Relaxed structures: TaAs

The crystal structure of TaAs was changed from I41md to zinc blende, rocksalt or NiAs type. The composition was held, and the atoms and the lattice relaxed within each structure's symmetry.

TaAs (F-43m), unstable to distortion according to a learned potential, relaxed in PBEsol (GPAW):
{"group": "F-43m", "cell": {"a": 5.74}, "sites": [["As", "4d", 0.25, 0.25, 0.75], ["Ta", "4a", 0, 0, 0]]}

TaAs (Fm-3m), unstable to distortion according to a learned potential, relaxed in PBEsol (GPAW):
{"group": "Fm-3m", "cell": {"a": 5.213}, "sites": [["As", "4b", 0, 0, 0.5], ["Ta", "4a", 0, 0, 0]]}

TaAs (P63/mmc), relaxed in PBEsol (GPAW):
{"group": "P6_3/mmc", "cell": {"a": 3.342, "c": 7.029}, "sites": [["As", "2c", "1/3", "2/3", 0.25], ["Ta", "2a", 0, 0, 0]]}
